Relaxed structures: Mo3Ga

Biaxial strain was applied to Mo3Ga in the (110) plane. Positive strain is tensile. The atoms and the rest of the lattice relaxed, so that the only stress is the imposed one.

Mo3Ga (Pm-3n), -1.2% biaxial strain in the (110) plane, relaxed in PBEsol (VASP):
{"group": "Cccm", "cell": {"a": 6.867, "b": 7.02, "c": 4.856}, "sites": [["Ga", "4e", 0.25, 0.25, 0], ["Mo", "4b", 0, 0.5, 0.25], ["Mo", "8l", 0.1252, 0.1244, 0.5]]}

Mo3Ga (Pm-3n), +1.2% biaxial strain in the (110) plane, relaxed in PBEsol (VASP):
{"group": "Cccm", "cell": {"a": 6.885, "b": 7.034, "c": 4.974}, "sites": [["Ga", "4e", 0.25, 0.25, 0], ["Mo", "4b", 0, 0.5, 0.25], ["Mo", "8l", 0.1256, 0.1247, 0.5]]}

Mo3Ga (Pm-3n), +2.4% biaxial strain in the (110) plane, relaxed in PBEsol (VASP):
{"group": "Cccm", "cell": {"a": 6.824, "b": 7.117, "c": 5.033}, "sites": [["Ga", "4e", 0.25, 0.25, 0], ["Mo", "4b", 0, 0.5, 0.25], ["Mo", "8l", 0.1262, 0.1244, 0.5]]}

Mo3Ga (Pm-3n), +2.4% biaxial strain in the (110) plane, other dimensions held, relaxed in PBEsol (VASP):
{"group": "Cccm", "cell": {"a": 6.95, "b": 7.117, "c": 5.033}, "sites": [["Ga", "4e", 0.25, 0.25, 0], ["Mo", "4b", 0, 0.5, 0.25], ["Mo", "8l", 0.1257, 0.1247, 0.5]]}
